Relaxed structures: TiTa2Ge2

In TiTa2Ge2, every Ta atom was replaced by V, Mo or W. Each began in the structure of TiTa2Ge2, and the atoms and the lattice relaxed within its symmetry.

TiV2Ge2 (P4/mbm), relaxed in PBEsol (Quantum ESPRESSO):
{"group": "P4/mbm", "cell": {"a": 6.594, "c": 3.276}, "sites": [["Ge", "4g", 0.1345, 0.3655, 0], ["Ti", "2a", 0, 0, 0], ["V", "4h", 0.1664, 0.6664, 0.5]]}

TiMo2Ge2 (P4/mbm), unstable to distortion according to a learned potential, relaxed in PBEsol (Quantum ESPRESSO):
{"group": "P4/mbm", "cell": {"a": 6.801, "c": 3.28}, "sites": [["Ge", "4g", 0.1421, 0.3579, 0], ["Mo", "4h", 0.1548, 0.6548, 0.5], ["Ti", "2a", 0, 0, 0]]}

TiW2Ge2 (P4/mbm), unstable to distortion according to a learned potential, relaxed in PBEsol (Quantum ESPRESSO):
{"group": "P4/mbm", "cell": {"a": 6.841, "c": 3.271}, "sites": [["Ge", "4g", 0.1456, 0.3544, 0], ["Ti", "2a", 0, 0, 0], ["W", "4h", 0.1501, 0.6501, 0.5]]}

TiW2Ge2 (P4/mbm), held on the lattice of TiTa2Ge2, relaxed in r2SCAN (VASP):
{"group": "P4/mbm", "cell": {"a": 6.749, "c": 3.568}, "sites": [["Ge", "4g", 0.1435, 0.3565, 0], ["Ti", "2a", 0, 0, 0], ["W", "4h", 0.1522, 0.6522, 0.5]]}

TiW2Ge2 (P4/mbm), held on the lattice of TiTa2Ge2, relaxed in PBEsol (Quantum ESPRESSO):
{"group": "P4/mbm", "cell": {"a": 6.712, "c": 3.543}, "sites": [["Ge", "4g", 0.144, 0.356, 0], ["Ti", "2a", 0, 0, 0], ["W", "4h", 0.1524, 0.6524, 0.5]]}
